NbWSn2Te8 (Pmm2)

This crystal was modelled from NbWRe2Te8 (Pmm2; itself made from WTe2 by substitution) by replacing Re by Ta, then replacing Ta by Sn.

The geometry is from r2SCAN+rVV10 (VASP, 450 eV cutoff) under symmetry constraints. Single-point runs followed with OFR2 (VASP). Values from rev-vdW-DF2 (VASP) follow a separate relaxation.

Computing times, on virtual CPUs of a shared AMD EPYC server
Method | k-points | One run
r2SCAN+rVV10 (VASP) | 9×2×5 | 3.9 min on 16 CPUs
rev-vdW-DF2 (VASP) | 9×2×5 | 2.1 min on 12 CPUs
OFR2 (VASP) | 9×2×5 | 5.5 min on 6 CPUs
One run is the wall time to compute the 12-atom cell from scratch, at fixed geometry with those k-points, plus any analysis of its bands, orbitals and charges, which differs between methods.

A machine-learned potential finds that this structure, once disturbed, distorts and gains at least 56 meV per atom. OFR2 is an orbital-free form of r2SCAN, made for metals, which takes the density's Laplacian in place of the kinetic energy density. The density of states is a broadened average over interpolated bands, and can be 20% or more from the value at the Fermi level itself.

The crystal is orthorhombic (Pmm2). Its primitive cell in JSON:
{"lattice_angstrom": [[3.7136, 0.0, 0.0], [0.0, 14.8527, 0.0], [0.0, 0.0, 6.3498]], "species": ["Nb", "Te", "Te", "Te", "Te", "Te", "Te", "Te", "Te", "W", "Sn", "Sn"], "fractional": [[0.0, 0.0, 0.1834], [0.5, 0.6451, 0.6693], [0.0, 0.8842, 0.8287], [0.0, 0.1158, 0.8287], [0.5, 0.3549, 0.6693], [0.0, 0.644, 0.1667], [0.5, 0.8753, 0.336], [0.5, 0.1247, 0.336], [0.0, 0.356, 0.1667], [0.5, 0.0, 0.6501], [0.0, 0.5, 0.8315], [0.5, 0.5, 0.3337]]}

Formation energy (eV/atom): r2SCAN+rVV10 gives −0.075, rev-vdW-DF2 gives −0.070
Volume per atom (Å³): r2SCAN+rVV10 gives 29.19, rev-vdW-DF2 gives 28.34
Density of states within 0.4 eV of E_F (states/eV per atom): r2SCAN+rVV10 gives 0.57, rev-vdW-DF2 gives 0.62, OFR2 gives 0.62

It has no band gap in r2SCAN+rVV10.